Crystal record: Fe2CoPt (Cmcm)

This crystal was built from Fe2CoPd (Cmcm; itself made from CoFe by substitution) by replacing Pd by Pt.

PBEsol: plane-wave DFT (VASP), gave the structure
PET-OMat-S: machine-learned potential, relaxed for itself

Computing times, on virtual CPUs of a shared server
Method | k-points | One run
PBEsol (VASP) | 8×8×9 | 1.8 min on 8 CPUs
PET-OMat-S | n/a | under 1 s on 1 CPU
One run is the wall time to compute the 8-atom cell from scratch, at fixed geometry with those k-points, plus any analysis of its bands, orbitals and charges, which differs between methods.

The density of states is a broadened average over interpolated bands, and can be 20% or more from the value at the Fermi level itself. The spins were started parallel, and another order may lie lower.

Property | PBEsol | PET-OMat-S
Formation energy (eV/atom) | −0.041 | −0.070
Spin moment per atom (μB) | 1.84 | n/a
Volume per atom (Å³) | 12.19 | 12.78
Bulk modulus (GPa) | n/a | 165
Density of states at E_F (states/eV per atom) | 0.80 | n/a

It has no band gap in PBEsol, and the states at the Fermi level are mainly Fe d and Co d. The force field EAM disagrees on the bulk modulus, giving 241 GPa.

At 0 K, PET-OMat-S finds no imaginary vibration in a supercell of 64 atoms.

The crystal is orthorhombic, Cmcm (No. 63), with a = 5.695 Å, b = 8.412 Å, c = 4.073 Å. Its sites are Fe 8g (0.210, 0.103, 1/4); Co 4c (0, 0.162, 3/4); Pt 4c (0, 0.374, 1/4).